Crystal record: InGa2Al3Sb6 (P31m)

InGa2Al3Sb6 was modelled from GaAlN2 (P3m1; itself made from GaN by substitution) by replacing 33.3% of the Ga by In in an ordered pattern, then replacing N by Sb.

Method
VASP relaxed the cell in PBE, with PBE PAW potentials (Al, Ga_d, In_d, Sb), a 520 eV cutoff, Gaussian smearing of 0.02 eV. A copy was also relaxed with the machine-learned potential PET-MAD-S 1.6.

Computing times, on virtual CPUs of a shared server
Method | k-points | One run
PBE (VASP) | 4×5×5 | 5.8 min on 1 CPU
PET-MAD-S 1.6 | n/a | under 1 s on 1 CPU
One run is the wall time to compute the 12-atom cell from scratch, at fixed geometry with those k-points, plus any analysis of its bands, orbitals and charges, which differs between methods.

Properties
Band gap (eV): PBE gives 0.19
Formation energy (eV/atom): PBE gives −0.145, PET-MAD-S 1.6 gives −0.235
Volume per atom (Å³): PBE gives 31.08, PET-MAD-S 1.6 gives 30.14
Bulk modulus (GPa): PBE gives 46, PET-MAD-S 1.6 gives 49

The PBE gap is so narrow that the bands may be crossed or inverted.

Stability
At 0 K, PBE finds no imaginary vibration at the zone centre.

Structure
{"space_group": "P31m (No. 157)", "abc_angstrom": [7.682, 7.682, 7.297], "angles": [90, 90, 120], "sites": [["Sb", "1a", 0, 0, 0.8938], ["Sb", "2b", 0.3333, 0.6667, 0.8715], ["Sb", "3c", 0, 0.6507, 0.3706], ["Al", "3c", 0, 0.6623, 0.9994], ["In", "1a", 0, 0, 0.5017], ["Ga", "2b", 0.3333, 0.6667, 0.5008]]}